VCrN (P31m)

VCrN was built from Cr2N (P-31m) by making a 1 + 1 superlattice of Cr and V (0001) planes.

r2SCAN: meta-GGA DFT (our DFT code), gave the structure
HSE06: hybrid DFT (our DFT code), relaxed for itself
PBEsol: plane-wave DFT (our DFT code), relaxed for itself

Computing times, on virtual CPUs of a shared AMD EPYC server
Method | k-points | One run
r2SCAN (our DFT code) | 7×8×8 | 43 s on 1 CPU
r2SCAN (VASP) | 7×8×8 | not given
PBEsol (our DFT code) | 7×8×8 | 23 s on 1 CPU
TASK (VASP) | 7×8×8 | not given
r2SCAN+rVV10 (our DFT code) | 7×8×8 | 30 s on 1 CPU
HSE06 (our DFT code) | 7×8×8 | 54 s on 6 CPUs
RPA@r2SCAN (VASP) | n/a | not given
PBEsol+DMFT (w2dynamics) | 8×8×8 | not given
One run is the wall time to compute the 9-atom cell from scratch, at fixed geometry with those k-points, plus any analysis of its bands, orbitals and charges, which differs between methods. The RPA's time for a cell covers about twenty starts of its program, on the primitive cell and several k-meshes, which count as one run. DMFT's k-points and times are for primitive cells, which can have fewer atoms, and one run covers its bands and all the iterations of its loop.

The properties listed below are for a state with no moment on Cr. HSE06 tends to make a metal's bands too wide and its moments too large, so a GGA is often nearer to measurement. The density of states is a broadened average over interpolated bands, and can be 20% or more from the value at the Fermi level itself.

Formation energy (eV/atom): r2SCAN gives −0.664, HSE06 gives −0.331, PBEsol gives −0.822
Volume per atom (Å³): r2SCAN gives 9.90, HSE06 gives 9.66, PBEsol gives 9.75
Bulk modulus (GPa): PBEsol gives 300
Density of states within 0.4 eV of E_F (states/eV per atom): r2SCAN gives 0.87, HSE06 gives 0.58, PBEsol gives 0.89
Shear modulus (GPa): PBEsol gives 151
Debye temperature from elasticity (K): PBEsol gives 740

It has no band gap in r2SCAN, and the states at the Fermi level are mainly Cr d and V d. It has none in HSE06 either. Local-orbital LDA in the program CP2K disagrees on the formation energy, giving −1.029 eV/atom. Dynamical mean-field theory (PBEsol+DMFT in w2dynamics; U = 5.7 eV and J = 0.7 eV on Cr d; U = 5.8 eV and J = 0.64 eV on V d; a static U of 6 eV on N p) describes the paramagnet at 600 K. Such results depend on U and J, and some true Mott insulators stay metals. The paramagnet is a Fermi liquid. It has a mass enhancement of 1.4 and no large unscreened d moment.

At 0 K, PBEsol finds no imaginary vibration at the zone centre. The RPA's numerical error is about 5 meV per atom in a crystal with a clear gap and 15 in one without, or at times three times that, so it doesn't resolve smaller differences. Its formation energies count from magnetic elements whose own energies can be 0.1 to 0.2 eV per atom off. In RPA@r2SCAN (VASP), at the r2SCAN geometry, this crystal's formation energy from the elements is −0.672 eV/atom.

{"space_group": "P31m (No. 157)", "abc_angstrom": [4.819, 4.819, 4.43], "angles": [90, 90, 120], "sites": [["N", "1a", 0, 0, 0.9862], ["N", "2b", 0.3333, 0.6667, 0.5103], ["V", "3c", 0, 0.3323, 0.2491], ["Cr", "3c", 0, 0.674, 0.7486]]}